Relaxed structures: GeSi4

One point defect at a time was put into GeSi4: Si vacancy (site 3 of 4); Ge interstitial. The perfect cell has 30 atoms. Its lattice was held, and the atoms relaxed.

A neutral Ge interstitial in GeSi4 (C2/m), 30-atom cell, relaxed in PBE (GPAW):
31
Lattice="-5.8648 -3.386 -0.0015 -5.8662 3.3886 -0.0008 1.9524 -1.1313 -15.949" pbc="T T T"
Si -9.779 -1.124 -14.745
Si -5.872 -1.131 -14.745
Si -1.967 -1.125 -14.74
Si -3.919 -2.256 -13.987
Si -5.874 1.132 -14.023
Si -1.964 1.131 -13.986
Si -5.871 1.131 -11.689
Si -7.819 -2.259 -11.639
Si -3.909 -2.261 -11.639
Ge -3.928 0.008 -10.867
Ge -7.808 0.008 -10.85
Ge -0.002 -0.019 -10.848
Si -3.995 0.048 -8.462
Si 0.003 -0.117 -8.435
Si -7.719 0.055 -8.436
Si -5.855 -1.291 -7.632
Si -9.631 -1.057 -7.634
Si -2.098 -1.048 -7.583
Ge -5.846 1.117 -6.909
Ge -5.869 -1.198 -5.114
Ge -9.718 -1.09 -5.115
Ge -2.017 -1.093 -5.092
Si -5.867 1.13 -4.276
Si -3.917 -2.255 -4.225
Si -1.962 1.133 -4.224
Si -3.911 -2.255 -1.886
Si -5.869 1.132 -1.896
Si -1.958 1.129 -1.885
Si -5.866 -3.384 -1.149
Si -7.824 0.001 -1.149
Si -3.918 0.005 -1.148
